CrTiSi3C5 (P3m1)

This crystal was modelled from WTiSi3C5 (P3m1; itself made from SiC by substitution) by replacing W by Cr.

How was it computed?
Our DFT code relaxed the cell in r2SCAN, with our DFT code's soft PAW datasets, plane waves to 500 eV, Gaussian smearing of 0.1 eV. That geometry also served for the hybrid HSE06 (VASP). A copy was also relaxed with PBEsol (our DFT code).

Computing times, on virtual CPUs of a shared AMD EPYC server
Method | k-points | One run
r2SCAN (our DFT code) | 11×11×2 | 67 s on 1 CPU
r2SCAN (GPAW) | 11×11×2 | not given
PBEsol (our DFT code) | 11×11×2 | 61 s on 1 CPU
OFR2 (VASP) | 11×11×2 | not given
LAK (VASP) | 11×11×2 | not given
HISS (our DFT code) | 6×6×1 | 78 s on 1 CPU
HSE06 (VASP) | 6×6×1 | not given
PBEsol+DMFT (w2dynamics) | 14×14×4 | not given
One run is the wall time to compute the 10-atom cell from scratch, at fixed geometry with those k-points, plus any analysis of its bands, orbitals and charges, which differs between methods. DMFT's k-points and times are for primitive cells, which can have fewer atoms, and one run covers its bands and all the iterations of its loop.

The formation energy's elemental references include diamond-cubic C. Bulk CrTiSi3C5 was computed with parallel spins. At its relaxed geometry under PBEsol, the lower of two antiparallel starts ends within 15 meV per magnetic atom, so the true order is left open.

What does the calculation predict?
Property | r2SCAN | HSE06 | PBEsol
Band gap (eV) | 0.33 | 0.84 | 0.00
Formation energy (eV/atom) | −0.111 | n/a | 0.026
Spin moment per atom (μB) | 0.20 | 0.20 | 0.20
Volume per atom (Å³) | 11.10 | n/a | 10.97

In r2SCAN the valence edge is mainly Cr d; the conduction edge is mainly Ti d. Dynamical mean-field theory (PBEsol+DMFT in w2dynamics; U = 4.5 eV and J = 0.7 eV on Cr d; U = 3.7 eV and J = 0.57 eV on Ti d) describes the paramagnet at 600 K. Such results depend on U and J. The paramagnet is a bad metal, in which d electrons of Cr scatter too strongly to form quasiparticles, so it has no mass enhancement. It has unscreened d moments of up to 1.8 μB.

What is known of its stability?
At 0 K, PBEsol finds no imaginary vibration at the zone centre.

Where are the atoms?
{"space_group": "P3m1 (No. 156)", "abc_angstrom": [3.139, 3.139, 13.008], "angles": [90, 90, 120], "sites": [["C", "1a", 0, 0, 0.9506], ["C", "1c", 0.6667, 0.3333, 0.3464], ["C", "1b", 0.3333, 0.6667, 0.1555], ["C", "1a", 0, 0, 0.5381], ["C", "1b", 0.3333, 0.6667, 0.7612], ["Si", "1a", 0, 0, 0.3927], ["Si", "1a", 0, 0, 0.805], ["Si", "1c", 0.6667, 0.3333, 0.1986], ["Ti", "1b", 0.3333, 0.6667, 0.6003], ["Cr", "1b", 0.3333, 0.6667, 0.0016]]}